Relaxed structures: Rb2LiIrH6

Films of Rb2LiIrH6 with (11-20) faces were cut to different thicknesses. Each has the bulk's composition, and bare surfaces. Indices refer to the conventional cell of the ordered crystal (P-3m1). The in-plane lattice was held at the bulk's, and all atoms relaxed.

Rb2LiIrH6 (P-3m1), relaxed in PBEsol:
{"group": "P-3m1", "cell": {"a": 5.92, "c": 4.927}, "sites": [["H", "6i", 0.1341, 0.2681, 0.3027], ["Ir", "1b", 0, 0, 0.5], ["Li", "1a", 0, 0, 0], ["Rb", "2d", "1/3", "2/3", 0.7322]]}

Rb2LiIrH6 (P-3m1), relaxed in r2SCAN:
{"group": "P-3m1", "cell": {"a": 5.968, "c": 4.925}, "sites": [["H", "6i", 0.1327, 0.2654, 0.3024], ["Ir", "1b", 0, 0, 0.5], ["Li", "1a", 0, 0, 0], ["Rb", "2d", "1/3", "2/3", 0.7381]]}

The (11-20) surface of Rb2LiIrH6 (P-3m1), 5.9 Å film, relaxed in HSE06:
20
Lattice="4.9448 0 0 0 10.3945 0 0 0 18.3405" pbc="T T F"
H 1.561 4.575 6.847
H 3.384 5.819 6.847
Rb 1.21 1.986 7.674
Rb 3.734 8.408 7.674
Li 0 5.197 7.83
H 3.445 3.827 8.006
H 1.5 6.567 8.006
Ir 2.472 5.197 8.078
H 3.491 0.688 9.075
H 1.454 9.707 9.075
H 1.454 4.509 9.266
H 3.491 5.885 9.266
Ir 2.472 0 10.263
H 1.5 1.37 10.335
H 3.445 9.024 10.335
Li 0 0 10.51
Rb 3.734 3.211 10.666
Rb 1.21 7.183 10.666
H 3.384 0.622 11.493
H 1.561 9.772 11.493

The (11-20) surface of Rb2LiIrH6 (P-3m1), 5.9 Å film, relaxed in PBEsol:
20
Lattice="4.9275 0 0 0 10.2532 0 0 0 18.3405" pbc="T T F"
H 1.568 4.506 6.822
H 3.36 5.747 6.822
Rb 1.196 1.946 7.701
Rb 3.731 8.307 7.701
Li 0 5.127 7.81
H 3.432 3.751 7.988
H 1.495 6.502 7.988
Ir 2.464 5.127 8.068
H 3.483 0.693 9.086
H 1.444 9.56 9.086
H 1.444 4.434 9.255
H 3.483 5.819 9.255
Ir 2.464 0 10.273
H 1.495 1.375 10.353
H 3.432 8.878 10.353
Li 0 0 10.531
Rb 3.731 3.181 10.64
Rb 1.196 7.072 10.64
H 3.36 0.62 11.519
H 1.568 9.633 11.519

The (11-20) surface of Rb2LiIrH6 (P-3m1), 5.9 Å film, relaxed in r2SCAN:
20
Lattice="4.9277 0 0 0 10.3444 0 0 0 18.3405" pbc="T T F"
H 1.559 4.546 6.823
H 3.369 5.799 6.823
Rb 1.167 1.962 7.684
Rb 3.761 8.382 7.684
Li 0 5.172 7.796
H 3.432 3.798 7.987
H 1.495 6.546 7.987
Ir 2.464 5.172 8.055
H 3.479 0.692 9.095
H 1.449 9.653 9.095
H 1.449 4.48 9.246
H 3.479 5.864 9.246
Ir 2.464 0 10.285
H 1.495 1.374 10.354
H 3.432 8.971 10.354
Li 0 0 10.544
Rb 3.761 3.21 10.656
Rb 1.167 7.134 10.656
H 3.369 0.626 11.518
H 1.559 9.718 11.518

The (11-20) surface of Rb2LiIrH6 (P-3m1), 8.9 Å film, relaxed in HSE06:
30
Lattice="4.9448 0 0 0 10.3945 0 0 0 21.3004" pbc="T T F"
H 1.575 4.522 6.545
H 3.369 5.873 6.545
Li 0 5.197 7.43
H 3.468 3.836 7.731
H 1.476 6.558 7.731
Rb 1.274 2.026 7.814
Ir 2.472 5.197 7.768
Rb 3.67 8.369 7.814
H 1.471 4.507 8.951
H 3.474 5.888 8.951
H 3.447 0.675 9.454
H 1.498 9.719 9.454
Li 0 0 10.65
Ir 2.472 0 10.65
H 1.506 1.373 10.65
Rb 3.735 3.595 10.65
Rb 1.21 6.8 10.65
H 3.438 9.021 10.65
H 3.447 0.675 11.847
H 1.498 9.719 11.847
H 1.471 4.507 12.349
H 3.474 5.888 12.349
Rb 1.274 2.026 13.486
Ir 2.472 5.197 13.532
Rb 3.67 8.369 13.486
H 3.468 3.836 13.569
H 1.476 6.558 13.569
Li 0 5.197 13.871
H 1.575 4.522 14.755
H 3.369 5.873 14.755

The (11-20) surface of Rb2LiIrH6 (P-3m1), 8.9 Å film, relaxed in PBEsol:
30
Lattice="4.9275 0 0 0 10.2532 0 0 0 21.3004" pbc="T T F"
H 1.58 4.456 6.564
H 3.347 5.797 6.564
Li 0 5.127 7.463
Rb 1.258 1.988 7.849
H 3.455 3.761 7.76
Ir 2.464 5.127 7.803
H 1.472 6.492 7.76
Rb 3.67 8.266 7.849
H 1.462 4.439 8.991
H 3.465 5.814 8.991
H 3.434 0.68 9.45
H 1.494 9.573 9.45
Li 0 0 10.65
Ir 2.464 0 10.65
H 1.505 1.382 10.65
Rb 3.734 3.541 10.65
Rb 1.194 6.713 10.65
H 3.422 8.872 10.65
H 3.434 0.68 11.851
H 1.494 9.573 11.851
H 1.462 4.439 12.309
H 3.465 5.814 12.309
Rb 1.258 1.988 13.451
H 3.455 3.761 13.541
Ir 2.464 5.127 13.498
H 1.472 6.492 13.541
Rb 3.67 8.266 13.451
Li 0 5.127 13.838
H 1.58 4.456 14.737
H 3.347 5.797 14.737

The (11-20) surface of Rb2LiIrH6 (P-3m1), 8.9 Å film, relaxed in r2SCAN:
30
Lattice="4.9277 0 0 0 10.3444 0 0 0 21.3004" pbc="T T F"
H 1.571 4.497 6.549
H 3.357 5.848 6.549
Li 0 5.172 7.435
H 3.454 3.806 7.741
H 1.474 6.538 7.741
Rb 1.225 2.004 7.822
Ir 2.464 5.172 7.775
Rb 3.703 8.341 7.822
H 1.466 4.482 8.962
H 3.462 5.862 8.962
H 3.435 0.679 9.451
H 1.493 9.665 9.451
Li 0 0 10.65
Ir 2.464 0 10.65
H 1.501 1.377 10.65
Rb 3.752 3.571 10.65
Rb 1.176 6.774 10.65
H 3.426 8.968 10.65
H 3.435 0.679 11.849
H 1.493 9.665 11.849
H 1.466 4.482 12.338
H 3.462 5.862 12.338
Rb 1.225 2.004 13.479
Ir 2.464 5.172 13.525
Rb 3.703 8.341 13.479
H 3.454 3.806 13.559
H 1.474 6.538 13.559
Li 0 5.172 13.866
H 1.571 4.497 14.751
H 3.357 5.848 14.751

The (11-20) surface of Rb2LiIrH6 (P-3m1), 11.8 Å film, relaxed in HSE06:
40
Lattice="4.9448 0 0 0 10.3945 0 0 0 24.2602" pbc="T T F"
H 1.564 4.552 6.643
H 3.381 5.843 6.643
Li 0 5.197 7.591
Rb 1.223 2.031 7.73
Rb 3.722 8.364 7.73
H 3.454 3.828 7.831
H 1.491 6.567 7.831
Ir 2.472 5.197 7.87
H 1.457 4.51 9.049
H 3.488 5.885 9.049
H 3.455 0.685 9.25
H 1.49 9.71 9.25
Ir 2.472 0 10.442
Li 0 0 10.47
H 1.499 1.368 10.473
H 3.445 9.026 10.473
Rb 3.64 3.517 10.723
Rb 1.304 6.878 10.723
H 3.44 0.676 11.631
H 1.505 9.719 11.631
H 1.505 4.522 12.629
H 3.44 5.873 12.629
Rb 1.304 1.68 13.537
Rb 3.64 8.714 13.537
H 3.445 3.829 13.787
Li 0 5.197 13.79
Ir 2.472 5.197 13.819
H 1.499 6.566 13.787
H 1.49 4.513 15.01
H 3.455 5.882 15.01
H 3.488 0.688 15.211
H 1.457 9.707 15.211
Ir 2.472 0 16.391
H 1.491 1.369 16.43
H 3.454 9.025 16.43
Rb 3.722 3.167 16.53
Rb 1.223 7.228 16.53
Li 0 0 16.669
H 3.381 0.645 17.617
H 1.564 9.749 17.617

The (11-20) surface of Rb2LiIrH6 (P-3m1), 11.8 Å film, relaxed in PBEsol:
40
Lattice="4.9275 0 0 0 10.2532 0 0 0 24.2602" pbc="T T F"
H 1.568 4.487 6.677
H 3.36 5.766 6.677
Li 0 5.127 7.642
Rb 1.21 1.992 7.785
Rb 3.718 8.262 7.785
H 3.44 3.751 7.874
Ir 2.464 5.127 7.919
H 1.487 6.502 7.874
H 1.448 4.44 9.102
H 3.48 5.813 9.102
H 3.442 0.691 9.275
H 1.485 9.562 9.275
Li 0 0 10.498
Ir 2.464 0 10.47
H 1.497 1.376 10.504
H 3.431 8.877 10.504
Rb 3.643 3.466 10.74
Rb 1.285 6.787 10.74
H 3.425 0.677 11.667
H 1.503 9.576 11.667
H 1.503 4.449 12.594
H 3.425 5.804 12.594
Rb 1.285 1.66 13.52
Rb 3.643 8.593 13.52
H 3.431 3.751 13.756
Li 0 5.127 13.762
Ir 2.464 5.127 13.791
H 1.497 6.503 13.756
H 1.485 4.435 14.986
H 3.442 5.818 14.986
H 3.48 0.687 15.158
H 1.448 9.566 15.158
Ir 2.464 0 16.341
H 1.487 1.375 16.386
H 3.44 8.878 16.386
Rb 3.718 3.135 16.476
Rb 1.21 7.118 16.476
Li 0 0 16.619
H 3.36 0.639 17.583
H 1.568 9.614 17.583

The (11-20) surface of Rb2LiIrH6 (P-3m1), 11.8 Å film, relaxed in r2SCAN:
40
Lattice="4.9277 0 0 0 10.3444 0 0 0 24.2602" pbc="T T F"
H 1.559 4.526 6.651
H 3.369 5.818 6.651
Li 0 5.172 7.6
Rb 1.18 2.008 7.746
Rb 3.748 8.337 7.746
H 3.44 3.798 7.843
H 1.488 6.547 7.843
Ir 2.464 5.172 7.88
H 1.452 4.484 9.064
H 3.476 5.86 9.064
H 3.443 0.689 9.266
H 1.485 9.656 9.266
Li 0 0 10.49
Ir 2.464 0 10.46
H 1.494 1.372 10.491
H 3.433 8.972 10.491
Rb 3.667 3.497 10.729
Rb 1.261 6.848 10.729
H 3.427 0.677 11.654
H 1.501 9.668 11.654
H 1.501 4.496 12.607
H 3.427 5.849 12.607
Rb 1.261 1.676 13.531
Rb 3.667 8.669 13.531
H 3.433 3.8 13.769
Li 0 5.172 13.77
Ir 2.464 5.172 13.8
H 1.494 6.545 13.769
H 1.485 4.483 14.994
H 3.443 5.861 14.994
H 3.476 0.688 15.197
H 1.452 9.656 15.197
Ir 2.464 0 16.38
H 1.488 1.374 16.417
H 3.44 8.97 16.417
Rb 3.748 3.164 16.514
Rb 1.18 7.18 16.514
Li 0 0 16.66
H 3.369 0.646 17.609
H 1.559 9.698 17.609
